Crystal record: NiAu2O4 (I41/a)

NiAu2O4 was derived from NiCu2O4 (I41/a) by replacing Cu by Au.

VASP relaxed the cell in PBE, with PBE PAW potentials (O, Ni, Au), a 520 eV cutoff, Gaussian smearing of 0.1 eV. That geometry also served for r2SCAN (VASP). A copy was also relaxed with the machine-learned potential PET-OMAD-S.

Computing times, on virtual CPUs of a shared server
Method | k-points | One run
PBE (VASP) | 9×9×9 | 90 s on 16 CPUs
r2SCAN (VASP) | 9×9×9 | 9.7 min on 16 CPUs
PET-OMAD-S | n/a | under 1 s on 1 CPU
One run is the wall time to compute the 14-atom cell from scratch, at fixed geometry with those k-points, plus any analysis of its bands, orbitals and charges, which differs between methods.

The density of states is a broadened average over interpolated bands, and can be 20% or more from the value at the Fermi level itself. The orbitals' densities at the program's own Fermi level add up to more than the PBE density of states. Two such values in three are over 10% too low, and some by half. The properties listed below are for a state with no moment on Ni.

Tetragonal, I41/a (No. 88, origin choice 1), with a = 5.550 Å, c = 11.138 Å
O 16f (0.193, 0.225, 0.2286)
Ni 4a (0, 0, 0)
Au 8d (1/4, 0, 0.3750)

Property | Method and value
Formation energy (eV/atom) | PBE gives −0.271
Volume per atom (Å³) | PBE gives 12.25, PET-OMAD-S gives 11.59
Bulk modulus (GPa) | PET-OMAD-S gives 150
Density of states within 0.4 eV of E_F (states/eV per atom) | PBE gives 0.42, r2SCAN gives 0.33

It has no band gap in PBE, and the states at the Fermi level are mainly Ni d and O p. In GPAW, PBE gives a formation energy of −0.176 eV/atom.

At 0 K, PET-OMAD-S finds no imaginary vibration at the zone centre.